Relaxed structures: CdS

Superlattices of CdS and ZnS were built with (001) interfaces. Each has n planes of Cd and then n of Zn, and n was varied. Each stands free: its atoms and lattice relaxed, so the two kinds of layer share one in-plane lattice. The two pure crystals are given unstrained, in the same structure.

ZnCdS2 (P4/mmm), 1 + 1 superlattice, unstable to distortion according to a learned potential, relaxed in r2SCAN (VASP):
{"group": "P4/mmm", "cell": {"a": 3.741, "c": 5.288}, "sites": [["Cd", "1d", 0.5, 0.5, 0.5], ["S", "1b", 0, 0, 0.5], ["S", "1c", 0.5, 0.5, 0], ["Zn", "1a", 0, 0, 0]]}

ZnCdS2 (P4/mmm), 1 + 1 superlattice, unstable to distortion according to a learned potential, relaxed in PBEsol (VASP):
{"group": "P4/mmm", "cell": {"a": 3.706, "c": 5.237}, "sites": [["Cd", "1d", 0.5, 0.5, 0.5], ["S", "1b", 0, 0, 0.5], ["S", "1c", 0.5, 0.5, 0], ["Zn", "1a", 0, 0, 0]]}

ZnCdS2 (P4/nmm), 2 + 2 superlattice, unstable to distortion according to a learned potential, relaxed in r2SCAN (VASP):
{"group": "P4/nmm", "origin": 2, "cell": {"a": 3.758, "c": 10.442}, "sites": [["Cd", "2c", 0.25, 0.25, 0.6305], ["S", "2c", 0.25, 0.25, 0.3618], ["S", "2c", 0.25, 0.25, 0.8864], ["Zn", "2c", 0.25, 0.25, 0.1173]]}

ZnCdS2 (P4/nmm), 2 + 2 superlattice, unstable to distortion according to a learned potential, relaxed in PBEsol (VASP):
{"group": "P4/nmm", "origin": 2, "cell": {"a": 3.719, "c": 10.364}, "sites": [["Cd", "2c", 0.25, 0.25, 0.6295], ["S", "2c", 0.25, 0.25, 0.3618], ["S", "2c", 0.25, 0.25, 0.886], ["Zn", "2c", 0.25, 0.25, 0.1181]]}

ZnCdS2 (P4/mmm), 3 + 3 superlattice, unstable to distortion according to a learned potential, relaxed in r2SCAN (VASP):
{"group": "P4/mmm", "cell": {"a": 3.758, "c": 15.674}, "sites": [["Cd", "1b", 0, 0, 0.5], ["Cd", "2h", 0.5, 0.5, 0.3233], ["S", "1a", 0, 0, 0], ["S", "1d", 0.5, 0.5, 0.5], ["S", "2g", 0, 0, 0.3192], ["S", "2h", 0.5, 0.5, 0.1532], ["Zn", "1c", 0.5, 0.5, 0], ["Zn", "2g", 0, 0, 0.1555]]}

ZnCdS2 (P4/mmm), 3 + 3 superlattice, unstable to distortion according to a learned potential, relaxed in PBEsol (VASP):
{"group": "P4/mmm", "cell": {"a": 3.719, "c": 15.558}, "sites": [["Cd", "1b", 0, 0, 0.5], ["Cd", "2h", 0.5, 0.5, 0.3242], ["S", "1a", 0, 0, 0], ["S", "1d", 0.5, 0.5, 0.5], ["S", "2g", 0, 0, 0.3193], ["S", "2h", 0.5, 0.5, 0.1536], ["Zn", "1c", 0.5, 0.5, 0], ["Zn", "2g", 0, 0, 0.1565]]}
